Computed properties of Ba5Zn6 (P-6m2)

Ba5Zn6 was built from Ba5Al6 (P-6m2) by replacing Al by Zn.

Structure relaxed by r2SCAN in our DFT code. Relaxed separately: the hybrid HSE06 (our DFT code) and PBEsol (our DFT code).

Computing times, on virtual CPUs of a shared AMD EPYC server
Method | k-points | One run
r2SCAN (our DFT code) | 6×6×3 | 61 s on 1 CPU
PBEsol (our DFT code) | 6×6×3 | 32 s on 1 CPU
SCAN+rVV10 (VASP) | 6×6×3 | not given
TPSS (VASP) | 6×6×3 | not given
HSE06 (our DFT code) | 6×6×3 | 59 s on 6 CPUs
One run is the wall time to compute the 11-atom cell from scratch, at fixed geometry with those k-points, plus any analysis of its bands, orbitals and charges, which differs between methods.

HSE06 tends to make a metal's bands too wide and its moments too large, so a GGA is often nearer to measurement. The density of states is a broadened average over interpolated bands, and can be 20% or more from the value at the Fermi level itself.

data_Ba5Zn6
_symmetry_space_group_name_H-M 'P-6m2'
_symmetry_Int_Tables_number 187
_cell_length_a 5.941
_cell_length_b 5.941
_cell_length_c 11.168
_cell_angle_alpha 90
_cell_angle_beta 90
_cell_angle_gamma 120
loop_
_atom_site_label
_atom_site_fract_x
_atom_site_fract_y
_atom_site_fract_z
Zn1 0 0 0
Zn2 0.6667 0.3333 0.3442
Zn3 0.0415 0.5208 0.5
Ba1 0.6667 0.3333 0
Ba2 0 0 0.3306
Ba3 0.3333 0.6667 0.1998

Formation energy (eV/atom): r2SCAN gives −0.167, HSE06 gives −0.136, PBEsol gives −0.140
Volume per atom (Å³): r2SCAN gives 31.04, HSE06 gives 32.30, PBEsol gives 29.11
Bulk modulus (GPa): r2SCAN gives 23, HSE06 gives 21, PBEsol gives 26
Density of states within 0.4 eV of E_F (states/eV per atom): r2SCAN gives 0.81, HSE06 gives 0.74, PBEsol gives 0.84
Shear modulus (GPa): r2SCAN gives 10, HSE06 gives 10, PBEsol gives 10

It has no band gap in r2SCAN, and the states at the Fermi level are mainly Ba d and Zn p. It has none in HSE06 either.

At 0 K, PBEsol finds no imaginary vibration at the zone centre, though the machine-learned potential PET-OMat-S finds it unstable, with imaginary vibration at the zone centre (down to 33i cm⁻¹).